Relaxed structures: IrRhNi2Al4

In IrRhNi2Al4, every Rh atom was replaced by Cu, Ag or Pt. Each began in the structure of IrRhNi2Al4, and the atoms and the lattice relaxed within its symmetry.

IrRhNi2Al4 (R-3m), relaxed in PBEsol (our DFT code):
{"group": "R-3m", "cell": {"a": 4.152, "c": 20.336}, "sites": [["Al", "6c", 0, 0, 0.1246], ["Al", "6c", 0, 0, 0.3746], ["Ir", "3b", 0, 0, 0.5], ["Ni", "6c", 0, 0, 0.2496], ["Rh", "3a", 0, 0, 0]]}

IrRhNi2Al4 (R-3m), relaxed in AM05 (VASP):
{"group": "R-3m", "cell": {"a": 4.149, "c": 20.324}, "sites": [["Al", "6c", 0, 0, 0.1246], ["Al", "6c", 0, 0, 0.3746], ["Ir", "3b", 0, 0, 0.5], ["Ni", "6c", 0, 0, 0.2496], ["Rh", "3a", 0, 0, 0]]}

IrRhNi2Al4 (R-3m), relaxed in MS-PBEl (VASP):
{"group": "R-3m", "cell": {"a": 4.164, "c": 20.392}, "sites": [["Al", "6c", 0, 0, 0.1247], ["Al", "6c", 0, 0, 0.3747], ["Ir", "3b", 0, 0, 0.5], ["Ni", "6c", 0, 0, 0.2496], ["Rh", "3a", 0, 0, 0]]}

IrRhNi2Al4 (R-3m), relaxed in HSE06 (our DFT code):
{"group": "R-3m", "cell": {"a": 4.153, "c": 20.339}, "sites": [["Al", "6c", 0, 0, 0.1247], ["Al", "6c", 0, 0, 0.3747], ["Ir", "3b", 0, 0, 0.5], ["Ni", "6c", 0, 0, 0.2493], ["Rh", "3a", 0, 0, 0]]}

IrRhNi2Al4 (R-3m), relaxed in HISS+SOC (our DFT code):
{"group": "R-3m", "cell": {"a": 4.138, "c": 20.246}, "sites": [["Al", "6c", 0, 0, 0.1248], ["Al", "6c", 0, 0, 0.3748], ["Ir", "3b", 0, 0, 0.5], ["Ni", "6c", 0, 0, 0.2489], ["Rh", "3a", 0, 0, 0]]}

IrRhNi2Al4 (R-3m), relaxed in LDA (SIESTA):
{"group": "R-3m", "cell": {"a": 4.115, "c": 20.153}, "sites": [["Al", "6c", 0, 0, 0.1245], ["Al", "6c", 0, 0, 0.3745], ["Ir", "3b", 0, 0, 0.5], ["Ni", "6c", 0, 0, 0.2493], ["Rh", "3a", 0, 0, 0]]}

IrCuNi2Al4 (R-3m), relaxed in PBEsol (our DFT code):
{"group": "R-3m", "cell": {"a": 4.133, "c": 20.25}, "sites": [["Al", "6c", 0, 0, 0.1245], ["Al", "6c", 0, 0, 0.3737], ["Cu", "3a", 0, 0, 0], ["Ir", "3b", 0, 0, 0.5], ["Ni", "6c", 0, 0, 0.2491]]}

IrCuNi2Al4 (R-3m), relaxed in HSE06 (our DFT code):
{"group": "R-3m", "cell": {"a": 4.142, "c": 20.288}, "sites": [["Al", "6c", 0, 0, 0.1254], ["Al", "6c", 0, 0, 0.3742], ["Cu", "3a", 0, 0, 0], ["Ir", "3b", 0, 0, 0.5], ["Ni", "6c", 0, 0, 0.2489]]}

IrCuNi2Al4 (R-3m), relaxed in HISS+SOC (our DFT code):
{"group": "R-3m", "cell": {"a": 4.127, "c": 20.214}, "sites": [["Al", "6c", 0, 0, 0.1256], ["Al", "6c", 0, 0, 0.3743], ["Cu", "3a", 0, 0, 0], ["Ir", "3b", 0, 0, 0.5], ["Ni", "6c", 0, 0, 0.2486]]}

IrCuNi2Al4 (R-3m), relaxed in LDA (SIESTA):
{"group": "R-3m", "cell": {"a": 4.089, "c": 20.044}, "sites": [["Al", "6c", 0, 0, 0.124], ["Al", "6c", 0, 0, 0.3734], ["Cu", "3a", 0, 0, 0], ["Ir", "3b", 0, 0, 0.5], ["Ni", "6c", 0, 0, 0.2491]]}

IrAgNi2Al4 (R-3m), relaxed in PBEsol (our DFT code):
{"group": "R-3m", "cell": {"a": 4.205, "c": 20.703}, "sites": [["Ag", "3a", 0, 0, 0], ["Al", "6c", 0, 0, 0.1282], ["Al", "6c", 0, 0, 0.3777], ["Ir", "3b", 0, 0, 0.5], ["Ni", "6c", 0, 0, 0.2483]]}

IrAgNi2Al4 (R-3m), relaxed in HSE06 (our DFT code):
{"group": "R-3m", "cell": {"a": 4.215, "c": 20.755}, "sites": [["Ag", "3a", 0, 0, 0], ["Al", "6c", 0, 0, 0.1291], ["Al", "6c", 0, 0, 0.3784], ["Ir", "3b", 0, 0, 0.5], ["Ni", "6c", 0, 0, 0.2479]]}

IrAgNi2Al4 (R-3m), relaxed in HISS+SOC (our DFT code):
{"group": "R-3m", "cell": {"a": 4.199, "c": 20.703}, "sites": [["Ag", "3a", 0, 0, 0], ["Al", "6c", 0, 0, 0.1293], ["Al", "6c", 0, 0, 0.3786], ["Ir", "3b", 0, 0, 0.5], ["Ni", "6c", 0, 0, 0.2475]]}

IrAgNi2Al4 (R-3m), relaxed in LDA (SIESTA):
{"group": "R-3m", "cell": {"a": 4.163, "c": 20.497}, "sites": [["Ag", "3a", 0, 0, 0], ["Al", "6c", 0, 0, 0.1278], ["Al", "6c", 0, 0, 0.3775], ["Ir", "3b", 0, 0, 0.5], ["Ni", "6c", 0, 0, 0.2481]]}

IrPtNi2Al4 (R-3m), relaxed in PBEsol (our DFT code):
{"group": "R-3m", "cell": {"a": 4.176, "c": 20.558}, "sites": [["Al", "6c", 0, 0, 0.1256], ["Al", "6c", 0, 0, 0.3761], ["Ir", "3b", 0, 0, 0.5], ["Ni", "6c", 0, 0, 0.2469], ["Pt", "3a", 0, 0, 0]]}

IrPtNi2Al4 (R-3m), relaxed in AM05 (VASP):
{"group": "R-3m", "cell": {"a": 4.173, "c": 20.537}, "sites": [["Al", "6c", 0, 0, 0.1256], ["Al", "6c", 0, 0, 0.376], ["Ir", "3b", 0, 0, 0.5], ["Ni", "6c", 0, 0, 0.2471], ["Pt", "3a", 0, 0, 0]]}

IrPtNi2Al4 (R-3m), relaxed in MS-PBEl (VASP):
{"group": "R-3m", "cell": {"a": 4.186, "c": 20.597}, "sites": [["Al", "6c", 0, 0, 0.1255], ["Al", "6c", 0, 0, 0.376], ["Ir", "3b", 0, 0, 0.5], ["Ni", "6c", 0, 0, 0.247], ["Pt", "3a", 0, 0, 0]]}

IrPtNi2Al4 (R-3m), relaxed in HSE06 (our DFT code):
{"group": "R-3m", "cell": {"a": 4.172, "c": 20.654}, "sites": [["Al", "6c", 0, 0, 0.1254], ["Al", "6c", 0, 0, 0.3765], ["Ir", "3b", 0, 0, 0.5], ["Ni", "6c", 0, 0, 0.2456], ["Pt", "3a", 0, 0, 0]]}

IrPtNi2Al4 (R-3m), relaxed in HISS+SOC (our DFT code):
{"group": "R-3m", "cell": {"a": 4.155, "c": 20.582}, "sites": [["Al", "6c", 0, 0, 0.1254], ["Al", "6c", 0, 0, 0.3766], ["Ir", "3b", 0, 0, 0.5], ["Ni", "6c", 0, 0, 0.2453], ["Pt", "3a", 0, 0, 0]]}

IrPtNi2Al4 (R-3m), relaxed in LDA (SIESTA):
{"group": "R-3m", "cell": {"a": 4.14, "c": 20.364}, "sites": [["Al", "6c", 0, 0, 0.1256], ["Al", "6c", 0, 0, 0.3761], ["Ir", "3b", 0, 0, 0.5], ["Ni", "6c", 0, 0, 0.2472], ["Pt", "3a", 0, 0, 0]]}
